Computed properties of LaY2C3O9F3 (Amm2)

This crystal was built from LaCO3F (P-62m) by replacing 66.7% of the La by Y in an ordered pattern.

Method
r2SCAN: meta-GGA DFT (our DFT code), gave the structure
HSE06: hybrid DFT (our DFT code), at the r2SCAN geometry
PBEsol: plane-wave DFT (our DFT code), relaxed for itself

Computing times, on virtual CPUs of a shared AMD EPYC server
Method | k-points | One run
r2SCAN (our DFT code) | 3×3×4 | 40 s on 1 CPU
PBEsol (our DFT code) | 3×3×4 | 22 s on 1 CPU
r2SCAN-L (VASP) | 3×3×4 | not given
r2SCANh (VASP) | 2×2×3 | not given
HSE06 (our DFT code) | 2×2×3 | 51 s on 1 CPU
HSE06+BSE (VASP) | 3×3×4 | not given
One run is the wall time to compute the 18-atom cell from scratch, at fixed geometry with those k-points, plus any analysis of its bands, orbitals and charges, which differs between methods. The time of a method with +BSE in its name includes its semilocal bands and screening, but not the run whose gap it borrows.

A machine-learned potential finds that this structure, once disturbed, distorts and gains at least 17 meV per atom. The formation energy's elemental references include diamond-cubic C. A review of the runs doubts the band gap from r2SCANh (VASP), as the step to a band edge, which was taken from another method's bands, may not hold here.

Structure
The crystal is orthorhombic (Amm2). Its primitive cell in extended XYZ format, in Å:
18
Lattice="0 3.4736 -6.1093 0 3.4736 6.1093 4.823 0 0" pbc="T T T"
C 2.411 2.137 -3.665
C 2.411 2.726 0
C 2.411 2.137 3.665
O 2.411 1.481 -2.555
O 2.411 4.017 0
O 2.411 1.481 2.555
O 1.291 2.44 -4.198
O 3.537 2.127 0
O 1.291 2.44 4.198
O 3.532 2.44 -4.198
O 1.286 2.127 0
O 3.532 2.44 4.198
F 0 0.053 0
F 0 3.41 2.12
F 0 3.41 -2.12
Y 0 4.558 4.138
Y 0 4.558 -4.138
La 0 4.647 0

C has 3 O at 1.28 to 1.29 Å.

Properties
Method | Band gap (eV) | Formation energy (eV/atom) | Volume per atom (Å³) | Mean electronic permittivity
r2SCAN | 5.11 | −2.906 | 11.37 | 3.09
HSE06 | 6.58 | n/a | n/a | n/a
PBEsol | 4.47 | −2.739 | 11.19 | 3.34

In r2SCAN the gap is direct; the valence edge is mainly O p; the conduction edge is mainly La f.

Stability
At 0 K, r2SCAN finds it unstable, with imaginary vibration at the zone centre (down to 69i cm⁻¹).